Relaxed structures: Ti5Si3

In Ti5Si3, one Ti atom in 20 (15-fold site) was replaced by Fe, Cu or Pt. All runs used one cell of 32 atoms, in which the atoms and the lattice relaxed.

Ti5Si3 (P63/mcm), relaxed in PBEsol:
{"group": "P6_3/mcm", "cell": {"a": 7.402, "c": 5.071}, "sites": [["Si", "6g", 0, 0.3926, 0.75], ["Ti", "4d", "1/3", "2/3", 0], ["Ti", "6g", 0, 0.2498, 0.25]]}

Fe substituting for Ti (15-fold site) in Ti5Si3 (P63/mcm), 1 in 20, spin-polarized, relaxed in PBEsol:
{"group": "Amm2", "cell": {"a": 10.113, "b": 12.626, "c": 7.448}, "sites": [["Fe", "2a", 0, 0, 0.2798], ["Si", "2a", 0, 0, 0.6065], ["Si", "2b", 0.5, 0, 0.6066], ["Si", "4c", 0.2411, 0, 0.3921], ["Si", "4d", 0, 0.1889, 0.1989], ["Si", "4e", 0.5, 0.1967, 0.1953], ["Si", "8f", 0.2511, 0.1968, 0.8022], ["Ti", "2b", 0.5, 0, 0.2521], ["Ti", "4c", 0.2507, 0, 0.7442], ["Ti", "4d", 0, 0.1234, 0.8751], ["Ti", "4e", 0.5, 0.1234, 0.8759], ["Ti", "8f", 0.1238, 0.1696, 0.5028], ["Ti", "8f", 0.2497, 0.1215, 0.12], ["Ti", "8f", 0.3737, 0.1664, 0.4981]]}

Fe substituting for Ti (15-fold site) in Ti5Si3 (P63/mcm), 1 in 20, spin-polarized, relaxed in r2SCAN (doubtful):
{"group": "Amm2", "cell": {"a": 10.232, "b": 12.769, "c": 7.459}, "sites": [["Fe", "2b", 0.5, 0, 0.2635], ["Si", "2a", 0, 0, 0.6062], ["Si", "2b", 0.5, 0, 0.6084], ["Si", "4c", 0.2505, 0, 0.3925], ["Si", "4d", 0, 0.196, 0.1957], ["Si", "4e", 0.5, 0.1934, 0.198], ["Si", "8f", 0.25, 0.1962, 0.8031], ["Ti", "2a", 0, 0, 0.2521], ["Ti", "4c", 0.2498, 0, 0.7449], ["Ti", "4d", 0, 0.1243, 0.8749], ["Ti", "4e", 0.5, 0.1237, 0.8759], ["Ti", "8f", 0.1254, 0.1671, 0.4992], ["Ti", "8f", 0.2495, 0.1233, 0.1231], ["Ti", "8f", 0.3758, 0.1674, 0.501]]}

Cu substituting for Ti (15-fold site) in Ti5Si3 (P63/mcm), 1 in 20, relaxed in PBEsol:
{"group": "Amm2", "cell": {"a": 10.168, "b": 12.677, "c": 7.422}, "sites": [["Cu", "2a", 0, 0, 0.2543], ["Si", "2a", 0, 0, 0.6075], ["Si", "2b", 0.5, 0, 0.6044], ["Si", "4c", 0.2521, 0, 0.3939], ["Si", "4d", 0, 0.1949, 0.1998], ["Si", "4e", 0.5, 0.1962, 0.1962], ["Si", "8f", 0.2498, 0.1965, 0.8029], ["Ti", "2b", 0.5, 0, 0.2509], ["Ti", "4c", 0.2496, 0, 0.7453], ["Ti", "4d", 0, 0.1219, 0.8776], ["Ti", "4e", 0.5, 0.1235, 0.8754], ["Ti", "8f", 0.1247, 0.1676, 0.5023], ["Ti", "8f", 0.2516, 0.1222, 0.122], ["Ti", "8f", 0.3744, 0.1677, 0.4995]]}

Cu substituting for Ti (15-fold site) in Ti5Si3 (P63/mcm), 1 in 20, relaxed in r2SCAN:
{"group": "Amm2", "cell": {"a": 10.259, "b": 12.75, "c": 7.461}, "sites": [["Cu", "2a", 0, 0, 0.2547], ["Si", "2a", 0, 0, 0.6074], ["Si", "2b", 0.5, 0, 0.6049], ["Si", "4c", 0.2529, 0, 0.3936], ["Si", "4d", 0, 0.1942, 0.1994], ["Si", "4e", 0.5, 0.1959, 0.196], ["Si", "8f", 0.2499, 0.1961, 0.8033], ["Ti", "2b", 0.5, 0, 0.2518], ["Ti", "4c", 0.2493, 0, 0.7448], ["Ti", "4d", 0, 0.1227, 0.8764], ["Ti", "4e", 0.5, 0.1239, 0.875], ["Ti", "8f", 0.1247, 0.1675, 0.5022], ["Ti", "8f", 0.252, 0.1226, 0.1226], ["Ti", "8f", 0.3745, 0.1677, 0.4996]]}

Pt substituting for Ti (15-fold site) in Ti5Si3 (P63/mcm), 1 in 20, relaxed in PBEsol:
{"group": "Amm2", "cell": {"a": 10.124, "b": 12.677, "c": 7.442}, "sites": [["Pt", "2a", 0, 0, 0.2601], ["Si", "2a", 0, 0, 0.6113], ["Si", "2b", 0.5, 0, 0.604], ["Si", "4c", 0.2494, 0, 0.3945], ["Si", "4d", 0, 0.1961, 0.1996], ["Si", "4e", 0.5, 0.1964, 0.1951], ["Si", "8f", 0.2497, 0.1967, 0.8026], ["Ti", "2b", 0.5, 0, 0.2486], ["Ti", "4c", 0.2501, 0, 0.7452], ["Ti", "4d", 0, 0.1213, 0.8795], ["Ti", "4e", 0.5, 0.1235, 0.8744], ["Ti", "8f", 0.1247, 0.1683, 0.5027], ["Ti", "8f", 0.2514, 0.1224, 0.1209], ["Ti", "8f", 0.3738, 0.1675, 0.4986]]}

Pt substituting for Ti (15-fold site) in Ti5Si3 (P63/mcm), 1 in 20, relaxed in r2SCAN:
{"group": "Amm2", "cell": {"a": 10.214, "b": 12.746, "c": 7.482}, "sites": [["Pt", "2a", 0, 0, 0.262], ["Si", "2a", 0, 0, 0.6107], ["Si", "2b", 0.5, 0, 0.6044], ["Si", "4c", 0.2493, 0, 0.3943], ["Si", "4d", 0, 0.1951, 0.1994], ["Si", "4e", 0.5, 0.1961, 0.1949], ["Si", "8f", 0.2498, 0.1964, 0.803], ["Ti", "2b", 0.5, 0, 0.2495], ["Ti", "4c", 0.2501, 0, 0.7445], ["Ti", "4d", 0, 0.122, 0.8779], ["Ti", "4e", 0.5, 0.1239, 0.874], ["Ti", "8f", 0.1247, 0.1686, 0.5029], ["Ti", "8f", 0.2519, 0.1227, 0.1213], ["Ti", "8f", 0.3738, 0.1675, 0.4986]]}
